Relaxed structures: Ta2Nb3As5

Hydrostatic pressure was applied to Ta2Nb3As5. The atoms and the lattice relaxed at each pressure.

Ta2Nb3As5 (C2/m), at 3 GPa, relaxed in r2SCAN:
{"group": "C2/m", "cell": {"a": 12.551, "b": 3.41, "c": 9.285, "beta": 112.38}, "sites": [["As", "2b", 0, 0.5, 0], ["As", "4i", 0.1446, 0, 0.4663], ["As", "4i", 0.1953, 0.5, 0.7881], ["Nb", "2d", 0, 0.5, 0.5], ["Nb", "4i", 0.045, 0, 0.8062], ["Ta", "4i", 0.1617, 0.5, 0.2669]]}

Ta2Nb3As5 (C2/m), at 3 GPa, relaxed in PBEsol:
{"group": "C2/m", "cell": {"a": 12.572, "b": 3.357, "c": 9.152, "beta": 112.1}, "sites": [["As", "2b", 0, 0.5, 0], ["As", "4i", 0.1467, 0, 0.4703], ["As", "4i", 0.1954, 0.5, 0.7894], ["Nb", "2d", 0, 0.5, 0.5], ["Nb", "4i", 0.0443, 0, 0.8044], ["Ta", "4i", 0.1616, 0.5, 0.2654]]}

Ta2Nb3As5 (C2/m), at 6 GPa, relaxed in r2SCAN:
{"group": "C2/m", "cell": {"a": 12.5, "b": 3.393, "c": 9.175, "beta": 112.55}, "sites": [["As", "2b", 0, 0.5, 0], ["As", "4i", 0.1447, 0, 0.4668], ["As", "4i", 0.1983, 0.5, 0.7943], ["Nb", "2d", 0, 0.5, 0.5], ["Nb", "4i", 0.0467, 0, 0.8074], ["Ta", "4i", 0.162, 0.5, 0.2664]]}

Ta2Nb3As5 (C2/m), at 6 GPa, relaxed in PBEsol:
{"group": "C2/m", "cell": {"a": 12.527, "b": 3.344, "c": 9.034, "beta": 112.28}, "sites": [["As", "2b", 0, 0.5, 0], ["As", "4i", 0.1465, 0, 0.4707], ["As", "4i", 0.1988, 0.5, 0.7967], ["Nb", "2d", 0, 0.5, 0.5], ["Nb", "4i", 0.0462, 0, 0.8061], ["Ta", "4i", 0.1619, 0.5, 0.265]]}

Ta2Nb3As5 (C2/m), at 9 GPa, relaxed in r2SCAN:
{"group": "C2/m", "cell": {"a": 12.455, "b": 3.378, "c": 9.078, "beta": 112.75}, "sites": [["As", "2b", 0, 0.5, 0], ["As", "4i", 0.1445, 0, 0.467], ["As", "4i", 0.2014, 0.5, 0.8], ["Nb", "2d", 0, 0.5, 0.5], ["Nb", "4i", 0.0485, 0, 0.8091], ["Ta", "4i", 0.1622, 0.5, 0.2661]]}

Ta2Nb3As5 (C2/m), at 9 GPa, relaxed in PBEsol:
{"group": "C2/m", "cell": {"a": 12.486, "b": 3.332, "c": 8.92, "beta": 112.54}, "sites": [["As", "2b", 0, 0.5, 0], ["As", "4i", 0.146, 0, 0.4712], ["As", "4i", 0.2039, 0.5, 0.8061], ["Nb", "2d", 0, 0.5, 0.5], ["Nb", "4i", 0.0489, 0, 0.8082], ["Ta", "4i", 0.1619, 0.5, 0.265]]}

Ta2Nb3As5 (C2/m), at 12 GPa, relaxed in r2SCAN (doubtful: the cells may differ in a second way, such as a distortion that only some of them made, so their differences needn't come from the stated change):
{"group": "C2/m", "cell": {"a": 12.308, "b": 3.298, "c": 8.369, "beta": 102.66}, "sites": [["As", "2b", 0, 0.5, 0], ["As", "4i", 0.1631, 0, 0.5342], ["As", "4i", 0.2316, 0, 0.1222], ["Nb", "2d", 0, 0.5, 0.5], ["Nb", "4i", 0.0972, 0, 0.8167], ["Ta", "4i", 0.1306, 0.5, 0.2823]]}

Ta2Nb3As5 (C2/m), at 12 GPa, relaxed in PBEsol (doubtful: the cells may differ in a second way, such as a distortion that only some of them made, so their differences needn't come from the stated change):
{"group": "C2/m", "cell": {"a": 12.253, "b": 3.239, "c": 8.36, "beta": 103.0}, "sites": [["As", "2b", 0, 0.5, 0], ["As", "4i", 0.1646, 0, 0.537], ["As", "4i", 0.2309, 0, 0.1209], ["Nb", "2d", 0, 0.5, 0.5], ["Nb", "4i", 0.0957, 0, 0.8149], ["Ta", "4i", 0.1295, 0.5, 0.2827]]}
